Ag2CuAu9 (C2/m)

Ag2CuAu9 was built from Ag2CuIn9 (C2/m; itself made from AgIn3 by substitution) by replacing In by Au.

How was it computed?
We optimised the atoms and lattice with plane-wave PBEsol in our DFT code, keeping the symmetry. We then ran the hybrid HISS+SOC (our DFT code) on the result. For comparison we relaxed it with the machine-learned potential PET-OMat-S.

Computing times, on virtual CPUs of a shared AMD EPYC server
Method | k-points | One run
PBEsol (our DFT code) | 5×5×6 | 82 s on 1 CPU
MS-B86bl (VASP) | 5×5×6 | not given
r2SCAN (VASP) | 5×5×6 | not given
HISS+SOC (our DFT code) | 5×5×6 | 6.3 min on 16 CPUs
PET-OMat-S | n/a | under 1 s on 1 CPU
One run is the wall time to compute the 12-atom cell from scratch, at fixed geometry with those k-points, plus any analysis of its bands, orbitals and charges, which differs between methods.

The cell's proportions changed by 23% as it relaxed. PBEsol: This metal's shear constants change too much with the k-mesh or smearing to give. HISS+SOC tends to make a metal's bands too wide and its moments too large, so a GGA is often nearer to measurement. HISS is a doubly range-separated hybrid on PBE, with exact exchange only at middle range. The density of states is a broadened average over interpolated bands, and can be 20% or more from the value at the Fermi level itself.

What does the calculation predict?
Property | PBEsol | HISS+SOC | PET-OMat-S
Formation energy (eV/atom) | −0.030 | n/a | −0.044
Volume per atom (Å³) | 16.53 | n/a | 17.44
Bulk modulus (GPa) | 163 | n/a | 124
Density of states within 0.4 eV of E_F (states/eV per atom) | 0.28 | 0.21 | n/a

It has no band gap in PBEsol. It has none in HISS+SOC either. r2SCAN in our DFT code has no result, as its relaxation didn't settle in 14 steps. The hybrid HSE06 in our DFT code has no result, as its relaxation didn't settle in 14 steps.

What is known of its stability?
At 0 K, PBEsol finds no imaginary vibration at the zone centre.

Where are the atoms?
The crystal is monoclinic (C2/m). Its primitive cell in POSCAR format:
Ag2CuAu9
1.0
6.9788 -2.8845 0.2052
6.9788 2.8845 0.2052
-0.172 0 4.9208
Cu Ag Au
1 2 9
Direct
0.5 0.5 0
0.8319 0.8319 0.6631
0.1681 0.1681 0.3369
0.4164 0.9116 0.8355
0.5836 0.0884 0.1645
0.6648 0.6648 0.3264
0.0884 0.5836 0.1645
0.2545 0.7455 0.5
0.3352 0.3352 0.6736
0.7455 0.2545 0.5
0.9116 0.4164 0.8355
0 0 0